Relaxed structures: TaBSe

In TaBSe, every Se atom was replaced by S or Te. Each began in the structure of TaBSe, and the atoms and the lattice relaxed within its symmetry.

TaBSe (R-3m), relaxed in LDA (VASP):
{"group": "R-3m", "cell": {"a": 3.203, "c": 29.237}, "sites": [["B", "6c", 0, 0, 0.3336], ["Se", "6c", 0, 0, 0.2195], ["Ta", "6c", 0, 0, 0.0527]]}

TaBSe (R-3m), relaxed in BEEF-vdW (VASP):
{"group": "R-3m", "cell": {"a": 3.258, "c": 31.048}, "sites": [["B", "6c", 0, 0, 0.3337], ["Se", "6c", 0, 0, 0.2251], ["Ta", "6c", 0, 0, 0.0501]]}

TaBSe (R-3m), relaxed in HSE06+D3(BJ) (our DFT code):
{"group": "R-3m", "cell": {"a": 3.197, "c": 28.596}, "sites": [["B", "6c", 0, 0, 0.3337], ["Se", "6c", 0, 0, 0.2175], ["Ta", "6c", 0, 0, 0.054]]}

TaBS (R-3m), relaxed in rVV10 (our DFT code):
{"group": "R-3m", "cell": {"a": 3.22, "c": 28.637}, "sites": [["B", "6c", 0, 0, 0.3337], ["S", "6c", 0, 0, 0.2201], ["Ta", "6c", 0, 0, 0.0554]]}

TaBS (R-3m), relaxed in LDA (VASP):
{"group": "R-3m", "cell": {"a": 3.157, "c": 28.036}, "sites": [["B", "6c", 0, 0, 0.3336], ["S", "6c", 0, 0, 0.2192], ["Ta", "6c", 0, 0, 0.056]]}

TaBS (R-3m), relaxed in BEEF-vdW (VASP):
{"group": "R-3m", "cell": {"a": 3.208, "c": 29.76}, "sites": [["B", "6c", 0, 0, 0.3336], ["S", "6c", 0, 0, 0.225], ["Ta", "6c", 0, 0, 0.0532]]}

TaBTe (R-3m), relaxed in rVV10 (our DFT code):
{"group": "R-3m", "cell": {"a": 3.351, "c": 32.139}, "sites": [["B", "6c", 0, 0, 0.3338], ["Ta", "6c", 0, 0, 0.0469], ["Te", "6c", 0, 0, 0.2217]]}

TaBTe (R-3m), relaxed in LDA (VASP):
{"group": "R-3m", "cell": {"a": 3.281, "c": 31.203}, "sites": [["B", "6c", 0, 0, 0.3337], ["Ta", "6c", 0, 0, 0.0478], ["Te", "6c", 0, 0, 0.2202]]}

TaBTe (R-3m), relaxed in BEEF-vdW (VASP):
{"group": "R-3m", "cell": {"a": 3.335, "c": 32.55}, "sites": [["B", "6c", 0, 0, 0.3337], ["Ta", "6c", 0, 0, 0.0463], ["Te", "6c", 0, 0, 0.2236]]}

TaBTe (R-3m), relaxed in HSE06+D3(BJ) (our DFT code):
{"group": "R-3m", "cell": {"a": 3.263, "c": 30.381}, "sites": [["B", "6c", 0, 0, 0.3337], ["Ta", "6c", 0, 0, 0.0491], ["Te", "6c", 0, 0, 0.2176]]}

TaBS (R-3m), held on the lattice of TaBSe, relaxed in r2SCAN+D3(BJ) (our DFT code):
{"group": "R-3m", "cell": {"a": 3.238, "c": 29.519}, "sites": [["B", "6c", 0, 0, 0.3338], ["S", "6c", 0, 0, 0.2258], ["Ta", "6c", 0, 0, 0.0529]]}

TaBS (R-3m), held on the lattice of TaBSe, relaxed in rVV10 (our DFT code):
{"group": "R-3m", "cell": {"a": 3.269, "c": 29.942}, "sites": [["B", "6c", 0, 0, 0.3337], ["S", "6c", 0, 0, 0.2257], ["Ta", "6c", 0, 0, 0.0527]]}

TaBS (R-3m), held on the lattice of TaBSe, relaxed in LDA (VASP):
{"group": "R-3m", "cell": {"a": 3.203, "c": 29.237}, "sites": [["B", "6c", 0, 0, 0.3336], ["S", "6c", 0, 0, 0.2247], ["Ta", "6c", 0, 0, 0.0533]]}

TaBS (R-3m), held on the lattice of TaBSe, relaxed in BEEF-vdW (VASP):
{"group": "R-3m", "cell": {"a": 3.258, "c": 31.048}, "sites": [["B", "6c", 0, 0, 0.3337], ["S", "6c", 0, 0, 0.2303], ["Ta", "6c", 0, 0, 0.0506]]}
